Tetragonal RuNiTi2 from first principles

This crystal was modelled from RuNiAl2 (P4/mmm; itself made from NiAl by substitution) by replacing Al by Ti.

How was it computed?
PBE: plane-wave DFT (VASP), gave the structure
PET-OMat-S: machine-learned potential, relaxed for itself
RPBE: plane-wave DFT (our DFT code), relaxed for itself

Computing times, on virtual CPUs of a shared Intel Xeon (Granite Rapids) server
Method | k-points | One run
PBE (VASP) | 13×13×7 | not given
RPBE (our DFT code) | 13×13×7 | 16 s on 1 CPU
PET-OMat-S | n/a | under 1 s on 1 CPU
One run is the wall time to compute the 4-atom cell from scratch, at fixed geometry with those k-points, plus any analysis of its bands, orbitals and charges, which differs between methods.

The density of states is a broadened average over interpolated bands, and can be 20% or more from the value at the Fermi level itself. The properties listed below are for a state with no moment on Ni. The Fermi velocity is from interpolated bands, which at times puts it 10 to 20% too low.

Where are the atoms?
The crystal is tetragonal (P4/mmm). Its primitive cell in JSON:
{"lattice_angstrom": [[0.0, 0.0, 3.0765], [0.0, -3.0765, 0.0], [5.9674, 0.0, 0.0]], "species": ["Ti", "Ti", "Ni", "Ru"], "fractional": [[0.5, 0.5, 0.2542], [0.5, 0.5, 0.7458], [0.0, 0.0, 0.5], [0.0, 0.0, 0.0]]}

What does the calculation predict?
Property | PBE | PET-OMat-S | RPBE
Formation energy (eV/atom) | −0.541 | −0.542 | −0.534
Volume per atom (Å³) | 14.12 | 14.11 | 14.48
Bulk modulus (GPa) | n/a | 175 | n/a
Density of states at E_F (states/eV per atom) | 1.04 | n/a | 1.06
Mean Fermi velocity (10⁵ m/s) | 2.9 | n/a | 2.8

It has no band gap in PBE, and the states at the Fermi level are mainly Ti d and Ni d.

What is known of its stability?
At 0 K, PET-OMat-S finds it unstable, with imaginary vibration in a supercell of 16 atoms (down to 74i cm⁻¹).